Relaxed structures: Ga5Al2As6Sb

In Ga5Al2As6Sb, one Al atom in 6 (next to 4 As) was replaced by Mg or Sn. All runs used one cell of 42 atoms, in which the atoms and the lattice relaxed.

Mg substituting for Al (next to 4 As) in Ga5Al2As6Sb (R3m), 1 in 6, relaxed in r2SCAN:
42
Lattice="-6.0957 -3.5201 -0.0026 -6.095 3.519 -0.0052 2.0168 -1.1644 -23.3279" pbc="T T T"
As -8.14 -0.011 -22.521
As -4.061 0.016 -22.518
As -0.028 0.016 -22.516
Ga -8.138 -0.002 -20.081
Ga -4.068 0.01 -20.078
Ga -0.016 0.009 -20.076
As -4.075 -2.339 -19.275
As -6.107 1.179 -19.277
As -2.043 1.179 -19.258
Ga -4.075 -2.339 -16.83
Ga -6.107 1.178 -16.833
Ga -2.041 1.178 -16.818
As -6.106 -1.166 -16.011
As -2.044 -1.168 -16.008
As -4.077 2.354 -16.018
Al -6.1 -1.17 -13.565
Al -2.038 -1.172 -13.562
Al -4.071 2.35 -13.575
Sb -8.14 0.001 -12.464
Sb -4.071 0.01 -12.461
Sb -0.007 0.004 -12.458
Ga -8.139 -0.001 -9.798
Ga -4.069 0.01 -9.796
Ga 0 0 -9.793
As -4.07 -2.331 -9.016
As -6.113 1.17 -9.018
As -2.028 1.171 -9.014
Ga -4.069 -2.349 -6.533
Ga -6.096 1.178 -6.535
Ga -2.042 1.179 -6.53
As -4.07 2.35 -5.817
As -6.101 -1.17 -5.722
As -2.038 -1.17 -5.72
Al -6.098 -1.171 -3.214
Al -2.035 -1.172 -3.212
Mg -4.066 2.348 -3.235
As -4.067 -0.087 -2.441
As -8.054 0.046 -2.444
As -0.082 0.047 -2.44
Ga -8.1 0.011 -0.02
Ga -4.06 -0.03 -0.017
Ga -0.02 0.011 -0.015

Mg substituting for Al (next to 4 As) in Ga5Al2As6Sb (R3m), 1 in 6, relaxed in PBEsol (doubtful: it relaxed to a cell whose proportions differ from the given one's by over 8%):
42
Lattice="-6.0838 -3.5128 -0.0023 -6.0835 3.5123 -0.0046 2.0146 -1.1631 -23.2967" pbc="T T T"
As -8.123 -0.013 -22.492
As -4.051 0.016 -22.49
As -0.028 0.016 -22.488
Ga -8.122 -0.002 -20.054
Ga -4.059 0.01 -20.052
Ga -0.016 0.009 -20.05
As -4.067 -2.335 -19.252
As -6.095 1.176 -19.254
As -2.038 1.176 -19.233
Ga -4.066 -2.334 -16.809
Ga -6.095 1.176 -16.811
Ga -2.036 1.176 -16.795
As -6.092 -1.164 -15.993
As -2.039 -1.167 -15.991
As -4.069 2.349 -16.002
Al -4.063 2.346 -13.56
Al -6.087 -1.167 -13.547
Al -2.033 -1.17 -13.545
Sb -8.123 0 -12.437
Sb -4.062 0.01 -12.435
Sb -0.005 0.003 -12.432
Ga -8.123 -0.002 -9.782
Ga -4.06 0.01 -9.78
Ga 0.001 -0.001 -9.777
As -4.061 -2.326 -9
As -6.1 1.167 -9.003
As -2.023 1.168 -8.998
Ga -4.06 -2.344 -6.524
Ga -6.084 1.175 -6.526
Ga -2.036 1.175 -6.521
As -4.061 2.345 -5.809
As -6.088 -1.168 -5.715
As -2.033 -1.168 -5.713
Al -6.086 -1.168 -3.212
Al -2.032 -1.17 -3.209
Mg -4.059 2.343 -3.231
As -4.06 -0.084 -2.438
As -8.041 0.045 -2.441
As -0.08 0.046 -2.437
Ga -8.084 0.013 -0.018
Ga -4.053 -0.03 -0.016
Ga -0.021 0.012 -0.014

Sn substituting for Al (next to 4 As) in Ga5Al2As6Sb (R3m), 1 in 6, relaxed in r2SCAN:
42
Lattice="-6.1425 -3.5468 0.0013 -6.1422 3.5462 0.0026 2.0549 -1.1864 -23.2451" pbc="T T T"
Ga -6.117 -1.177 -23.166
Ga -2.039 -1.207 -23.168
Ga 2.04 -1.178 -23.171
As -8.181 -0.018 -22.41
As -4.075 0.001 -22.411
As -0.003 0.002 -22.414
Ga -8.184 -0.01 -19.937
Ga -4.084 0 -19.938
Ga 0.001 0 -19.94
As -4.089 -2.368 -19.183
As -6.137 1.178 -19.182
As -2.041 1.178 -19.169
Ga -4.09 -2.367 -16.721
Ga -6.137 1.179 -16.719
Ga -2.042 1.179 -16.71
As -6.135 -1.185 -15.933
As -2.042 -1.187 -15.934
As -4.091 2.362 -15.936
Al -6.136 -1.185 -13.476
Al -2.042 -1.186 -13.478
Al -4.091 2.362 -13.481
Sb -8.186 -0.005 -12.442
Sb -4.089 -0.001 -12.443
Sb 0.006 -0.004 -12.444
Ga -8.189 -0.003 -9.8
Ga -4.092 0.001 -9.802
Ga 0.005 -0.003 -9.803
As -4.092 -2.362 -9.023
As -6.143 1.178 -9.022
As -2.041 1.178 -9.024
Ga -4.095 -2.334 -6.573
Ga -6.168 1.167 -6.571
Ga -2.02 1.166 -6.574
As -4.094 2.363 -5.865
As -6.142 -1.183 -5.748
As -2.047 -1.182 -5.749
Al -6.143 -1.182 -3.293
Al -2.048 -1.182 -3.294
Sn -4.092 2.362 -3.229
As -4.098 -0.168 -2.4
As -8.046 0.086 -2.399
As -0.141 0.081 -2.405

Sn substituting for Al (next to 4 As) in Ga5Al2As6Sb (R3m), 1 in 6, relaxed in PBEsol (doubtful: it relaxed to a cell whose proportions differ from the given one's by over 8%):
42
Lattice="-6.1291 -3.5367 0.002 -6.1309 3.5397 0.004 2.055 -1.1865 -23.2145" pbc="T T T"
Ga -6.107 -1.177 -23.127
Ga -2.032 -1.199 -23.129
Ga 2.044 -1.18 -23.133
As -8.161 -0.015 -22.376
As -4.066 -0.001 -22.378
As 0.004 -0.002 -22.382
Ga -8.165 -0.008 -19.907
Ga -4.073 -0.001 -19.909
Ga 0.004 -0.003 -19.912
As -4.077 -2.363 -19.157
As -6.121 1.175 -19.155
As -2.034 1.174 -19.144
Ga -4.078 -2.362 -16.696
Ga -6.122 1.176 -16.694
Ga -2.035 1.175 -16.686
As -6.119 -1.182 -15.915
As -2.034 -1.186 -15.917
As -4.079 2.355 -15.917
Al -6.121 -1.182 -13.46
Al -2.036 -1.184 -13.462
Al -4.081 2.356 -13.464
Sb -8.166 -0.004 -12.418
Sb -4.078 -0.002 -12.42
Sb 0.009 -0.005 -12.421
Ga -8.171 -0.001 -9.785
Ga -4.083 0.001 -9.787
Ga 0.006 -0.003 -9.789
As -4.081 -2.357 -9.012
As -6.128 1.176 -9.01
As -2.036 1.175 -9.013
Ga -4.086 -2.325 -6.565
Ga -6.158 1.165 -6.563
Ga -2.015 1.163 -6.566
As -4.085 2.359 -5.866
As -6.129 -1.178 -5.745
As -2.042 -1.18 -5.747
Al -6.13 -1.178 -3.293
Al -2.043 -1.178 -3.295
Sn -4.083 2.357 -3.239
As -4.089 -0.152 -2.391
As -8.042 0.08 -2.389
As -0.126 0.073 -2.396
